Al2AsSb (C222)

The starting structure is that of AlSb (F-43m), with 1/2 of the Sb replaced by As in one ordered arrangement.

How was it computed?
VASP relaxed the cell in PBEsol, with PBE PAW potentials (Al, As, Sb), a 370 eV cutoff, Gaussian smearing of 0.02 eV. That geometry also served for the hybrid HSE06@PBE (GPAW) and LAK (VASP). A copy was also relaxed with the machine-learned potential PET-OMat-S.

Computing times, on virtual CPUs of a shared server
Method | k-points | One run
PBEsol (VASP) | 5×5×5 | not given
LAK (VASP) | 5×5×5 | not given
HSE06@PBE (GPAW) | 3×3×3 | 3.8 min on 4 CPUs
PET-OMat-S | n/a | under 1 s on 1 CPU
One run is the wall time to compute the 12-atom cell from scratch, at fixed geometry with those k-points, plus any analysis of its bands, orbitals and charges, which differs between methods.

The hardness isn't simulated, but is estimated as 0.151 times the shear modulus, by Teter's empirical rule. In tests on known covalent crystals, that was typically within 20% of the measured hardness, and at times 50% off. It leaves out the hardening of real samples by alloying, dopants and other defects.

What does the calculation predict?
Band gap (eV): PBEsol gives 1.05, HSE06@PBE gives 1.72, LAK gives 1.73
Formation energy (eV/atom): PBEsol gives −0.254, PET-OMat-S gives −0.296
Volume per atom (Å³): PBEsol gives 25.93, PET-OMat-S gives 26.68
Bulk modulus (GPa): PBEsol gives 62, PET-OMat-S gives 57
Vickers hardness estimate (GPa): PBEsol gives 5.0, PET-OMat-S gives 5.1
Harmonic-mean electron mass (m_e): PBEsol gives 0.206

In PBEsol the gap is direct; the valence edge is mainly Sb p and As p.

What is known of its stability?
At 0 K, PBEsol finds no imaginary vibration at the zone centre.

Where are the atoms?
Orthorhombic, C222 (No. 21), with a = 5.930 Å, b = 17.715 Å, c = 5.924 Å
Al 8l (0.229, 0.5834, 0.244), 4k (1/4, 1/4, 0.282)
As 4h (0, 0.3357, 1/2), 2b (0, 1/2, 0)
Sb 4g (0, 0.1695, 0), 2d (0, 0, 1/2)

Al has 2 As at 2.47 to 2.49 and 2 Sb at 2.64 to 2.66 Å.